Relaxed structures: TiRh7

Biaxial strain was applied to TiRh7 in the (110) plane. Positive strain is tensile. The atoms and the rest of the lattice relaxed, so that the only stress is the imposed one.

TiRh7 (Fm-3m), relaxed in PBEsol (our DFT code):
{"group": "Fm-3m", "cell": {"a": 7.576}, "sites": [["Rh", "4b", 0, 0, 0.5], ["Rh", "24d", 0, 0.25, 0.25], ["Ti", "4a", 0, 0, 0]]}

TiRh7 (Fm-3m), relaxed in AM05 (VASP):
{"group": "Fm-3m", "cell": {"a": 7.554}, "sites": [["Rh", "4b", 0, 0, 0.5], ["Rh", "24d", 0, 0.25, 0.25], ["Ti", "4a", 0, 0, 0]]}

TiRh7 (Fm-3m), relaxed in r2SCAN+SOC (our DFT code):
{"group": "Fm-3m", "cell": {"a": 7.617}, "sites": [["Rh", "4b", 0, 0, 0.5], ["Rh", "24d", 0, 0.25, 0.25], ["Ti", "4a", 0, 0, 0]]}

TiRh7 (Fm-3m), relaxed in HSE06 (our DFT code):
{"group": "Fm-3m", "cell": {"a": 7.578}, "sites": [["Rh", "4b", 0, 0, 0.5], ["Rh", "24d", 0, 0.25, 0.25], ["Ti", "4a", 0, 0, 0]]}

TiRh7 (Fm-3m), -2% biaxial strain in the (110) plane, relaxed in r2SCAN (our DFT code):
{"group": "Immm", "cell": {"a": 5.278, "b": 5.457, "c": 7.464}, "sites": [["Rh", "2b", 0, 0.5, 0.5], ["Rh", "2c", 0, 0, 0.5], ["Rh", "2d", 0, 0.5, 0], ["Rh", "8k", 0.25, 0.25, 0.25], ["Ti", "2a", 0, 0, 0]]}

TiRh7 (Fm-3m), -2% biaxial strain in the (110) plane, relaxed in PBEsol (our DFT code):
{"group": "Immm", "cell": {"a": 5.25, "b": 5.426, "c": 7.425}, "sites": [["Rh", "2b", 0, 0.5, 0.5], ["Rh", "2c", 0, 0, 0.5], ["Rh", "2d", 0, 0.5, 0], ["Rh", "8k", 0.25, 0.25, 0.25], ["Ti", "2a", 0, 0, 0]]}

TiRh7 (Fm-3m), -2% biaxial strain in the (110) plane, relaxed in r2SCAN+SOC (our DFT code):
{"group": "Immm", "cell": {"a": 5.278, "b": 5.457, "c": 7.465}, "sites": [["Rh", "2b", 0, 0.5, 0.5], ["Rh", "2c", 0, 0, 0.5], ["Rh", "2d", 0, 0.5, 0], ["Rh", "8k", 0.25, 0.25, 0.25], ["Ti", "2a", 0, 0, 0]]}

TiRh7 (Fm-3m), -2% biaxial strain in the (110) plane, relaxed in HSE06 (our DFT code):
{"group": "Immm", "cell": {"a": 5.252, "b": 5.441, "c": 7.427}, "sites": [["Rh", "2b", 0, 0.5, 0.5], ["Rh", "2c", 0, 0, 0.5], ["Rh", "2d", 0, 0.5, 0], ["Rh", "8k", 0.25, 0.25, 0.25], ["Ti", "2a", 0, 0, 0]]}

TiRh7 (Fm-3m), -1% biaxial strain in the (110) plane, relaxed in r2SCAN (our DFT code):
{"group": "Immm", "cell": {"a": 5.332, "b": 5.419, "c": 7.54}, "sites": [["Rh", "2b", 0, 0.5, 0.5], ["Rh", "2c", 0, 0, 0.5], ["Rh", "2d", 0, 0.5, 0], ["Rh", "8k", 0.25, 0.25, 0.25], ["Ti", "2a", 0, 0, 0]]}

TiRh7 (Fm-3m), -1% biaxial strain in the (110) plane, relaxed in PBEsol (our DFT code):
{"group": "Immm", "cell": {"a": 5.304, "b": 5.39, "c": 7.5}, "sites": [["Rh", "2b", 0, 0.5, 0.5], ["Rh", "2c", 0, 0, 0.5], ["Rh", "2d", 0, 0.5, 0], ["Rh", "8k", 0.25, 0.25, 0.25], ["Ti", "2a", 0, 0, 0]]}

TiRh7 (Fm-3m), -1% biaxial strain in the (110) plane, relaxed in r2SCAN+SOC (our DFT code):
{"group": "Immm", "cell": {"a": 5.332, "b": 5.419, "c": 7.541}, "sites": [["Rh", "2b", 0, 0.5, 0.5], ["Rh", "2c", 0, 0, 0.5], ["Rh", "2d", 0, 0.5, 0], ["Rh", "8k", 0.25, 0.25, 0.25], ["Ti", "2a", 0, 0, 0]]}

TiRh7 (Fm-3m), -1% biaxial strain in the (110) plane, relaxed in HSE06 (our DFT code):
{"group": "Immm", "cell": {"a": 5.305, "b": 5.397, "c": 7.503}, "sites": [["Rh", "2b", 0, 0.5, 0.5], ["Rh", "2c", 0, 0, 0.5], ["Rh", "2d", 0, 0.5, 0], ["Rh", "8k", 0.25, 0.25, 0.25], ["Ti", "2a", 0, 0, 0]]}

TiRh7 (Fm-3m), +1% biaxial strain in the (110) plane, relaxed in r2SCAN (our DFT code):
{"group": "Immm", "cell": {"a": 5.355, "b": 5.44, "c": 7.693}, "sites": [["Rh", "2b", 0, 0.5, 0.5], ["Rh", "2c", 0, 0, 0.5], ["Rh", "2d", 0, 0.5, 0], ["Rh", "8k", 0.25, 0.25, 0.25], ["Ti", "2a", 0, 0, 0]]}

TiRh7 (Fm-3m), +1% biaxial strain in the (110) plane, relaxed in PBEsol (our DFT code):
{"group": "Immm", "cell": {"a": 5.328, "b": 5.411, "c": 7.652}, "sites": [["Rh", "2b", 0, 0.5, 0.5], ["Rh", "2c", 0, 0, 0.5], ["Rh", "2d", 0, 0.5, 0], ["Rh", "8k", 0.25, 0.25, 0.25], ["Ti", "2a", 0, 0, 0]]}

TiRh7 (Fm-3m), +1% biaxial strain in the (110) plane, relaxed in r2SCAN+SOC (our DFT code):
{"group": "Immm", "cell": {"a": 5.356, "b": 5.44, "c": 7.693}, "sites": [["Rh", "2b", 0, 0.5, 0.5], ["Rh", "2c", 0, 0, 0.5], ["Rh", "2d", 0, 0.5, 0], ["Rh", "8k", 0.25, 0.25, 0.25], ["Ti", "2a", 0, 0, 0]]}

TiRh7 (Fm-3m), +1% biaxial strain in the (110) plane, relaxed in HSE06 (our DFT code):
{"group": "Immm", "cell": {"a": 5.325, "b": 5.412, "c": 7.654}, "sites": [["Rh", "2b", 0, 0.5, 0.5], ["Rh", "2c", 0, 0, 0.5], ["Rh", "2d", 0, 0.5, 0], ["Rh", "8k", 0.25, 0.25, 0.25], ["Ti", "2a", 0, 0, 0]]}

TiRh7 (Fm-3m), +2% biaxial strain in the (110) plane, relaxed in r2SCAN (our DFT code):
{"group": "Immm", "cell": {"a": 5.327, "b": 5.493, "c": 7.769}, "sites": [["Rh", "2b", 0, 0.5, 0.5], ["Rh", "2c", 0, 0, 0.5], ["Rh", "2d", 0, 0.5, 0], ["Rh", "8k", 0.25, 0.25, 0.25], ["Ti", "2a", 0, 0, 0]]}

TiRh7 (Fm-3m), +2% biaxial strain in the (110) plane, relaxed in PBEsol (our DFT code):
{"group": "Immm", "cell": {"a": 5.301, "b": 5.464, "c": 7.728}, "sites": [["Rh", "2b", 0, 0.5, 0.5], ["Rh", "2c", 0, 0, 0.5], ["Rh", "2d", 0, 0.5, 0], ["Rh", "8k", 0.25, 0.25, 0.25], ["Ti", "2a", 0, 0, 0]]}

TiRh7 (Fm-3m), +2% biaxial strain in the (110) plane, relaxed in AM05 (VASP):
{"group": "Immm", "cell": {"a": 5.286, "b": 5.448, "c": 7.705}, "sites": [["Rh", "2b", 0, 0.5, 0.5], ["Rh", "2c", 0, 0, 0.5], ["Rh", "2d", 0, 0.5, 0], ["Rh", "8k", 0.25, 0.25, 0.25], ["Ti", "2a", 0, 0, 0]]}

TiRh7 (Fm-3m), +2% biaxial strain in the (110) plane, relaxed in r2SCAN+SOC (our DFT code):
{"group": "Immm", "cell": {"a": 5.328, "b": 5.494, "c": 7.769}, "sites": [["Rh", "2b", 0, 0.5, 0.5], ["Rh", "2c", 0, 0, 0.5], ["Rh", "2d", 0, 0.5, 0], ["Rh", "8k", 0.25, 0.25, 0.25], ["Ti", "2a", 0, 0, 0]]}

TiRh7 (Fm-3m), +2% biaxial strain in the (110) plane, relaxed in HSE06 (our DFT code):
{"group": "Immm", "cell": {"a": 5.294, "b": 5.466, "c": 7.73}, "sites": [["Rh", "2b", 0, 0.5, 0.5], ["Rh", "2c", 0, 0, 0.5], ["Rh", "2d", 0, 0.5, 0], ["Rh", "8k", 0.25, 0.25, 0.25], ["Ti", "2a", 0, 0, 0]]}

TiRh7 (Fm-3m), +2% biaxial strain in the (110) plane, other dimensions held, relaxed in r2SCAN (our DFT code):
{"group": "Immm", "cell": {"a": 5.386, "b": 5.493, "c": 7.769}, "sites": [["Rh", "2b", 0, 0.5, 0.5], ["Rh", "2c", 0, 0, 0.5], ["Rh", "2d", 0, 0.5, 0], ["Rh", "8k", 0.25, 0.25, 0.25], ["Ti", "2a", 0, 0, 0]]}

TiRh7 (Fm-3m), +2% biaxial strain in the (110) plane, other dimensions held, relaxed in PBEsol (our DFT code):
{"group": "Immm", "cell": {"a": 5.357, "b": 5.464, "c": 7.728}, "sites": [["Rh", "2b", 0, 0.5, 0.5], ["Rh", "2c", 0, 0, 0.5], ["Rh", "2d", 0, 0.5, 0], ["Rh", "8k", 0.25, 0.25, 0.25], ["Ti", "2a", 0, 0, 0]]}

TiRh7 (Fm-3m), +2% biaxial strain in the (110) plane, other dimensions held, relaxed in r2SCAN+SOC (our DFT code):
{"group": "Immm", "cell": {"a": 5.386, "b": 5.494, "c": 7.769}, "sites": [["Rh", "2b", 0, 0.5, 0.5], ["Rh", "2c", 0, 0, 0.5], ["Rh", "2d", 0, 0.5, 0], ["Rh", "8k", 0.25, 0.25, 0.25], ["Ti", "2a", 0, 0, 0]]}

TiRh7 (Fm-3m), +2% biaxial strain in the (110) plane, other dimensions held, relaxed in HSE06 (our DFT code):
{"group": "Immm", "cell": {"a": 5.359, "b": 5.466, "c": 7.73}, "sites": [["Rh", "2b", 0, 0.5, 0.5], ["Rh", "2c", 0, 0, 0.5], ["Rh", "2d", 0, 0.5, 0], ["Rh", "8k", 0.25, 0.25, 0.25], ["Ti", "2a", 0, 0, 0]]}
